Relaxed structures: Si8C7Ge

Biaxial strain was applied to Si8C7Ge in the (001) plane. Positive strain is tensile. Indices refer to the conventional cell of the ordered crystal (Pm). The atoms and the rest of the lattice relaxed, so that the only stress is the imposed one.

Si8C7Ge (Pm), -1% biaxial strain in the (001) plane, relaxed in PBE (GPAW):
{"group": "Pm", "cell": {"a": 5.519, "b": 3.121, "c": 10.629, "beta": 90.1}, "sites": [["C", "1a", 0.1703, 0, 0.5691], ["C", "1a", 0.1733, 0, 0.0553], ["C", "1a", 0.8378, 0, 0.8135], ["C", "1b", 0.3312, 0.5, 0.8124], ["C", "1b", 0.3349, 0.5, 0.3118], ["C", "1b", 0.657, 0.5, 0.5796], ["C", "1b", 0.6611, 0.5, 0.0464], ["Ge", "1a", 0.8399, 0, 0.3207], ["Si", "1a", 0.1699, 0, 0.7512], ["Si", "1a", 0.2052, 0, 0.238], ["Si", "1a", 0.8293, 0, 0.5327], ["Si", "1a", 0.8372, 0, 0.9954], ["Si", "1b", 0.3316, 0.5, 0.9905], ["Si", "1b", 0.3342, 0.5, 0.5021], ["Si", "1b", 0.6244, 0.5, 0.2227], ["Si", "1b", 0.6627, 0.5, 0.7583]]}

Si8C7Ge (Pm), -0.5% biaxial strain in the (001) plane, relaxed in PBE (GPAW):
{"group": "Pm", "cell": {"a": 5.547, "b": 3.137, "c": 10.612, "beta": 90.08}, "sites": [["C", "1a", 0.1704, 0, 0.5689], ["C", "1a", 0.1734, 0, 0.0552], ["C", "1a", 0.8377, 0, 0.8134], ["C", "1b", 0.3311, 0.5, 0.8122], ["C", "1b", 0.335, 0.5, 0.3114], ["C", "1b", 0.6573, 0.5, 0.5794], ["C", "1b", 0.6608, 0.5, 0.0465], ["Ge", "1a", 0.8399, 0, 0.3202], ["Si", "1a", 0.17, 0, 0.7514], ["Si", "1a", 0.205, 0, 0.2381], ["Si", "1a", 0.8294, 0, 0.5327], ["Si", "1a", 0.8369, 0, 0.9957], ["Si", "1b", 0.3316, 0.5, 0.9907], ["Si", "1b", 0.3343, 0.5, 0.5023], ["Si", "1b", 0.6247, 0.5, 0.2232], ["Si", "1b", 0.6627, 0.5, 0.7585]]}

Si8C7Ge (Pm), +0.5% biaxial strain in the (001) plane, relaxed in PBE (GPAW):
{"group": "Pm", "cell": {"a": 5.602, "b": 3.169, "c": 10.581, "beta": 90.05}, "sites": [["C", "1a", 0.1706, 0, 0.5685], ["C", "1a", 0.1736, 0, 0.055], ["C", "1a", 0.8375, 0, 0.8132], ["C", "1b", 0.331, 0.5, 0.8119], ["C", "1b", 0.335, 0.5, 0.3107], ["C", "1b", 0.6579, 0.5, 0.5789], ["C", "1b", 0.6601, 0.5, 0.0465], ["Ge", "1a", 0.8399, 0, 0.3193], ["Si", "1a", 0.17, 0, 0.7517], ["Si", "1a", 0.2046, 0, 0.2384], ["Si", "1a", 0.8297, 0, 0.5329], ["Si", "1a", 0.8362, 0, 0.9961], ["Si", "1b", 0.3315, 0.5, 0.991], ["Si", "1b", 0.3346, 0.5, 0.5026], ["Si", "1b", 0.625, 0.5, 0.2242], ["Si", "1b", 0.6626, 0.5, 0.7588]]}

Si8C7Ge (Pm), +1% biaxial strain in the (001) plane, relaxed in PBE (GPAW):
{"group": "Pm", "cell": {"a": 5.63, "b": 3.185, "c": 10.566, "beta": 90.04}, "sites": [["C", "1a", 0.1707, 0, 0.5684], ["C", "1a", 0.1738, 0, 0.0549], ["C", "1a", 0.8373, 0, 0.8131], ["C", "1b", 0.3309, 0.5, 0.8117], ["C", "1b", 0.3351, 0.5, 0.3105], ["C", "1b", 0.6582, 0.5, 0.5787], ["C", "1b", 0.6598, 0.5, 0.0466], ["Ge", "1a", 0.8399, 0, 0.3189], ["Si", "1a", 0.1701, 0, 0.7518], ["Si", "1a", 0.2044, 0, 0.2386], ["Si", "1a", 0.8298, 0, 0.5329], ["Si", "1a", 0.8359, 0, 0.9963], ["Si", "1b", 0.3316, 0.5, 0.9911], ["Si", "1b", 0.3347, 0.5, 0.5028], ["Si", "1b", 0.6252, 0.5, 0.2247], ["Si", "1b", 0.6625, 0.5, 0.7589]]}

Si8C7Ge (Pm), +1% biaxial strain in the (001) plane, other dimensions held, relaxed in PBE (GPAW):
{"group": "Pm", "cell": {"a": 5.63, "b": 3.185, "c": 10.588, "beta": 90.07}, "sites": [["C", "1a", 0.1706, 0, 0.5685], ["C", "1a", 0.1738, 0, 0.0549], ["C", "1a", 0.8373, 0, 0.8132], ["C", "1b", 0.331, 0.5, 0.8118], ["C", "1b", 0.3351, 0.5, 0.3104], ["C", "1b", 0.6583, 0.5, 0.5788], ["C", "1b", 0.6599, 0.5, 0.0467], ["Ge", "1a", 0.8399, 0, 0.319], ["Si", "1a", 0.1701, 0, 0.7518], ["Si", "1a", 0.2044, 0, 0.2385], ["Si", "1a", 0.8297, 0, 0.5328], ["Si", "1a", 0.8359, 0, 0.9962], ["Si", "1b", 0.3316, 0.5, 0.9911], ["Si", "1b", 0.3347, 0.5, 0.5028], ["Si", "1b", 0.6252, 0.5, 0.2246], ["Si", "1b", 0.6625, 0.5, 0.7588]]}
